Relaxed structures: SnGe3

One point defect at a time was put into SnGe3: Sn vacancy; Ge-on-Sn antisite; Li interstitial. The perfect cell has 32 atoms. Its lattice was held, and the atoms relaxed.

A neutral Sn vacancy in SnGe3 (P-4m2), 32-atom cell, relaxed in PBE (GPAW):
{"group": "I-42m", "cell": {"a": 11.967, "c": 12.014}, "sites": [["Ge", "8i", 0.0936, 0.0936, 0.8695], ["Ge", "8i", 0.133, 0.133, 0.3727], ["Ge", "16j", 0.0003, 0.2457, 0.2521], ["Ge", "16j", 0.1244, 0.371, 0.135], ["Sn", "2b", 0, 0, 0.5], ["Sn", "4c", 0, 0.5, 0], ["Sn", "8i", 0.2322, 0.2322, 0.9974]]}

A neutral Ge-on-Sn antisite in SnGe3 (P-4m2), 32-atom cell, relaxed in PBE (GPAW):
{"group": "I-42m", "cell": {"a": 11.967, "c": 12.014}, "sites": [["Ge", "2a", 0, 0, 0], ["Ge", "8i", 0.1193, 0.1193, 0.8735], ["Ge", "8i", 0.1258, 0.1258, 0.3664], ["Ge", "16j", 0.0007, 0.2481, 0.2476], ["Ge", "16j", 0.1246, 0.3736, 0.6345], ["Sn", "2b", 0, 0, 0.5], ["Sn", "4c", 0, 0.5, 0], ["Sn", "8i", 0.2487, 0.2487, 0.0003]]}

A neutral Li interstitial in SnGe3 (P-4m2), 32-atom cell, relaxed in PBE (GPAW):
{"group": "I-42m", "cell": {"a": 11.967, "c": 12.014}, "sites": [["Ge", "4d", 0, 0.5, 0.25], ["Ge", "4e", 0, 0, 0.2503], ["Ge", "8i", 0.1247, 0.1247, 0.6333], ["Ge", "8i", 0.1277, 0.1277, 0.1353], ["Ge", "8i", 0.2479, 0.2479, 0.7517], ["Ge", "16j", 0.1238, 0.3745, 0.366], ["Li", "2a", 0, 0, 0], ["Sn", "8f", 0, 0.2532, 0], ["Sn", "8g", 0, 0.2495, 0.5]]}
